Relaxed structures: Ga5Al3As8

In Ga5Al3As8, one Ga atom in 15 (site 5 of 5) was replaced by Si or Ge. All runs used one cell of 48 atoms, in which the atoms and the lattice relaxed.

Ga5Al3As8 (P3m1), relaxed in PBE (GPAW):
{"group": "P3m1", "cell": {"a": 4.058, "c": 26.708}, "sites": [["Al", "1b", "1/3", "2/3", 0.3749], ["Al", "1c", "2/3", "1/3", 0.2507], ["Al", "1c", "2/3", "1/3", 0.7502], ["As", "1b", "1/3", "2/3", 0.0317], ["As", "1b", "1/3", "2/3", 0.2816], ["As", "1b", "1/3", "2/3", 0.5312], ["As", "1b", "1/3", "2/3", 0.7808], ["As", "1c", "2/3", "1/3", 0.1574], ["As", "1c", "2/3", "1/3", 0.4057], ["As", "1c", "2/3", "1/3", 0.6568], ["As", "1c", "2/3", "1/3", 0.9064], ["Ga", "1b", "1/3", "2/3", 0.1254], ["Ga", "1b", "1/3", "2/3", 0.6249], ["Ga", "1b", "1/3", "2/3", 0.8746], ["Ga", "1c", "2/3", "1/3", 0.0001], ["Ga", "1c", "2/3", "1/3", 0.4995]]}

Si substituting for Ga (site 5 of 5) in Ga5Al3As8 (P3m1), 1 in 15, relaxed in PBE (GPAW):
{"group": "P31m", "cell": {"a": 7.053, "c": 26.603}, "sites": [["Al", "1a", 0, 0, 0.6242], ["Al", "2b", "1/3", "2/3", 0.6255], ["Al", "3c", 0, 0.6661, 0.2494], ["Al", "3c", 0, 0.669, 0.7494], ["As", "1a", 0, 0, 0.2194], ["As", "1a", 0, 0, 0.4691], ["As", "1a", 0, 0, 0.7181], ["As", "1a", 0, 0, 0.9657], ["As", "2b", "1/3", "2/3", 0.2186], ["As", "2b", "1/3", "2/3", 0.4689], ["As", "2b", "1/3", "2/3", 0.7199], ["As", "2b", "1/3", "2/3", 0.969], ["As", "3c", 0, 0.6658, 0.5948], ["As", "3c", 0, 0.6665, 0.3431], ["As", "3c", 0, 0.6684, 0.0933], ["As", "3c", 0, 0.6726, 0.8438], ["Ga", "1a", 0, 0, 0.1255], ["Ga", "1a", 0, 0, 0.3746], ["Ga", "2b", "1/3", "2/3", 0.1244], ["Ga", "2b", "1/3", "2/3", 0.3746], ["Ga", "2b", "1/3", "2/3", 0.8761], ["Ga", "3c", 0, 0.6663, 0.5001], ["Ga", "3c", 0, 0.6665, 0.9993], ["Si", "1a", 0, 0, 0.8738]]}

Ge substituting for Ga (site 5 of 5) in Ga5Al3As8 (P3m1), 1 in 15, relaxed in PBE (GPAW):
{"group": "P31m", "cell": {"a": 7.06, "c": 26.666}, "sites": [["Al", "1a", 0, 0, 0.3755], ["Al", "2b", "1/3", "2/3", 0.3754], ["Al", "3c", 0, 0.3335, 0.2514], ["Al", "3c", 0, 0.3335, 0.7502], ["As", "1a", 0, 0, 0.0313], ["As", "1a", 0, 0, 0.2815], ["As", "1a", 0, 0, 0.5312], ["As", "1a", 0, 0, 0.7805], ["As", "2b", "1/3", "2/3", 0.0309], ["As", "2b", "1/3", "2/3", 0.2815], ["As", "2b", "1/3", "2/3", 0.5311], ["As", "2b", "1/3", "2/3", 0.7808], ["As", "3c", 0, 0.3327, 0.9061], ["As", "3c", 0, 0.3334, 0.4056], ["As", "3c", 0, 0.3334, 0.6568], ["As", "3c", 0, 0.3385, 0.1574], ["Ga", "1a", 0, 0, 0.6253], ["Ga", "1a", 0, 0, 0.8744], ["Ga", "2b", "1/3", "2/3", 0.1239], ["Ga", "2b", "1/3", "2/3", 0.6252], ["Ga", "2b", "1/3", "2/3", 0.8748], ["Ga", "3c", 0, 0.3333, 0.5001], ["Ga", "3c", 0, 0.3346, 0], ["Ge", "1a", 0, 0, 0.1263]]}
